Relaxed structures: Hf3CrAl3Ge2

One point defect at a time was put into Hf3CrAl3Ge2: Al vacancy; Hf vacancy; Hf interstitial. The perfect cell has 27 atoms. Its lattice was held, and the atoms relaxed.

Hf3CrAl3Ge2 (P31m), relaxed in PBEsol:
{"group": "P31m", "cell": {"a": 6.557, "c": 4.015}, "sites": [["Al", "3c", 0, 0.7692, 0.5], ["Cr", "1a", 0, 0, 0.0001], ["Ge", "2b", "1/3", "2/3", 0.5], ["Hf", "3c", 0, 0.4115, 0.9999]]}

Hf3CrAl3Ge2 (started in P31m), relaxed in r2SCAN:
{"group": "P-62m", "cell": {"a": 6.581, "c": 4.041}, "sites": [["Al", "3f", 0, 0.2299, 0], ["Cr", "1b", 0, 0, 0.5], ["Ge", "2c", "1/3", "2/3", 0], ["Hf", "3g", 0, 0.5891, 0.5]]}

A neutral Al vacancy in Hf3CrAl3Ge2 (P31m), 27-atom cell, spin-polarized, relaxed in PBEsol:
26
Lattice="6.5565 0 4.0152 -3.2783 5.6781 4.0152 -3.2783 -5.6781 4.0152" pbc="T T T"
Al -0.817 -1.221 2.005
Al 1.466 0.098 2.005
Hf -1.924 -3.323 3.999
Hf 1.325 -2.295 3.999
Cr -0.015 0.027 4.008
Hf 3.84 0.005 3.999
Hf -1.923 3.33 4.023
Cr -3.265 5.655 4.015
Hf -2.757 -0.035 4.061
Hf 1.409 2.37 4.061
Ge 0.014 -3.768 6.005
Ge -3.316 -2.072 6.05
Ge 3.256 -1.896 6.005
Al -0.803 -1.31 6.011
Al 1.536 0.041 6.011
Al -0.778 1.348 6.02
Ge 3.452 1.836 6.05
Ge -3.304 1.926 6.019
Ge -0.016 3.824 6.019
Hf 1.372 -2.376 8.041
Hf -2.708 -0.003 8.009
Cr 0.015 -0.026 8.021
Hf 1.357 2.344 8.009
Al -0.741 -1.368 10.049
Al 1.555 -0.042 10.049
Al -0.751 1.3 10.037

A neutral Al vacancy in Hf3CrAl3Ge2 (P31m), 27-atom cell, spin-polarized, relaxed in r2SCAN (doubtful):
26
Lattice="6.5813 0 4.0407 -3.2906 5.6995 4.0407 -3.2906 -5.6995 4.0407" pbc="T T T"
Al -0.804 -1.275 2.007
Al 1.506 0.059 2.007
Hf -1.9 -3.288 4.026
Hf 1.363 -2.361 4.027
Hf 3.798 0.001 4.026
Cr -0.047 0.082 4.013
Hf -1.901 3.292 4.045
Hf -2.826 -0.031 4.088
Hf 1.44 2.432 4.088
Ge 0.005 -3.785 6.045
Ge 3.275 -1.896 6.045
Al -0.812 -1.323 6.048
Al 1.551 0.042 6.048
Ge -3.325 -2.074 6.088
Al -0.787 1.364 6.091
Ge 3.459 1.843 6.088
Ge -3.312 1.923 6.061
Ge -0.01 3.829 6.061
Cr 3.271 -5.665 8.086
Hf 1.393 -2.413 8.096
Hf -2.74 -0.013 8.058
Cr 0.02 -0.034 8.079
Hf 1.381 2.367 8.058
Al -0.747 -1.382 10.12
Al 1.57 -0.044 10.12
Al -0.772 1.337 10.067

A neutral Hf vacancy in Hf3CrAl3Ge2 (P31m), 27-atom cell, spin-polarized, relaxed in PBEsol:
26
Lattice="6.5565 0 4.0152 -3.2783 5.6781 4.0152 -3.2783 -5.6781 4.0152" pbc="T T T"
Al -0.773 -1.329 2.009
Al 1.538 0.004 2.009
Al -0.767 1.328 1.96
Hf -1.928 -3.349 4.019
Hf 1.366 -2.366 4.01
Hf -2.735 -0.014 4.002
Cr 0.008 -0.014 4.032
Hf 3.864 -0.005 4.019
Hf 1.38 2.362 4.002
Hf -1.895 3.282 4.033
Cr -3.237 5.607 3.989
Ge -3.328 -1.909 5.962
Al -0.811 -1.332 6.023
Al 1.559 0.036 6.023
Al -0.766 1.327 6.009
Ge -3.279 1.89 6.035
Ge 3.318 1.927 5.962
Ge 0.003 3.785 6.035
Ge 0.02 -3.757 6.069
Ge 3.243 -1.896 6.069
Hf -2.723 -0.013 8.037
Cr -0.042 0.072 8.036
Hf 1.373 2.351 8.037
Al -0.783 -1.338 10.035
Al 1.55 0.009 10.035
Al -0.785 1.359 10.104

A neutral Hf vacancy in Hf3CrAl3Ge2 (P31m), 27-atom cell, spin-polarized, relaxed in r2SCAN (doubtful):
26
Lattice="6.5813 0 4.0407 -3.2906 5.6995 4.0407 -3.2906 -5.6995 4.0407" pbc="T T T"
Al -0.777 -1.343 2.021
Al 1.551 0.002 2.021
Al -0.777 1.346 1.966
Hf -1.939 -3.358 4.046
Hf 1.376 -2.384 4.028
Hf -2.759 -0.015 4.026
Cr 0.002 -0.004 4.05
Hf 3.878 0 4.046
Hf 1.393 2.382 4.026
Cr -3.25 5.629 4.022
Hf -1.896 3.284 4.066
Ge -3.341 -1.914 5.999
Al -0.824 -1.344 6.046
Al 1.576 0.042 6.046
Al -0.77 1.334 6.045
Ge 3.328 1.936 5.999
Ge 0.016 -3.774 6.1
Ge 3.261 -1.901 6.1
Ge -3.29 1.895 6.082
Ge 0.004 3.797 6.082
Hf -2.757 -0.028 8.086
Cr -0.03 0.052 8.089
Hf 1.402 2.374 8.086
Al -0.794 -1.346 10.114
Al 1.562 0.014 10.114
Al -0.792 1.371 10.176

A neutral Hf interstitial in Hf3CrAl3Ge2 (P31m), 27-atom cell, relaxed in PBEsol:
28
Lattice="6.5565 0 4.0152 -3.2783 5.6781 4.0152 -3.2783 -5.6781 4.0152" pbc="T T T"
Al -0.75 -1.3 1.756
Al 1.598 -0.142 1.944
Al -0.922 1.312 1.944
Hf 1.209 2.095 3.725
Hf -1.813 -3.139 3.893
Hf 1.432 -2.461 3.879
Cr -0.059 -0.102 3.864
Hf -2.847 0.009 3.879
Hf 3.686 0.073 3.929
Hf -1.78 3.229 3.929
Cr -3.005 -5.204 4.019
Ge 3.307 -1.888 5.85
Al 1.566 0.005 5.833
Al -0.779 1.359 5.833
Ge -3.289 1.92 5.85
Ge 0.014 -3.848 5.891
Ge -3.339 -1.912 5.891
Hf -0.77 -1.333 5.939
Ge 3.196 2.029 5.878
Ge 0.16 3.782 5.878
Al 2.545 4.407 7.105
Hf 1.517 -2.482 7.824
Hf -2.908 0.073 7.824
Cr 0.163 0.282 7.814
Hf 1.323 2.291 7.94
Al -0.864 -1.496 8.663
Al 1.444 -0.081 9.908
Al -0.793 1.21 9.908

A neutral Hf interstitial in Hf3CrAl3Ge2 (P31m), 27-atom cell, relaxed in r2SCAN:
28
Lattice="6.5813 0 4.0407 -3.2906 5.6995 4.0407 -3.2906 -5.6995 4.0407" pbc="T T T"
Al -0.754 -1.306 1.767
Al 1.592 -0.126 1.947
Al -0.905 1.315 1.947
Hf 1.214 2.103 3.757
Hf -1.828 -3.165 3.915
Hf 1.435 -2.458 3.903
Cr -0.061 -0.105 3.893
Hf -2.846 0.014 3.903
Cr -3.03 -5.249 4.033
Hf 3.704 0.071 3.953
Hf -1.79 3.243 3.953
Ge 0.02 -3.864 5.929
Ge -3.356 -1.915 5.929
Ge 3.319 -1.887 5.887
Al 1.564 0.009 5.878
Al -0.774 1.358 5.878
Ge -3.294 1.931 5.887
Ge 3.217 2.034 5.911
Ge 0.153 3.803 5.911
Hf -0.774 -1.341 5.983
Al 2.549 4.415 7.136
Hf 1.525 -2.487 7.877
Hf -2.917 0.077 7.877
Cr 0.161 0.279 7.875
Hf 1.328 2.3 7.987
Al -0.867 -1.502 8.719
Al 1.444 -0.075 9.975
Al -0.787 1.213 9.975
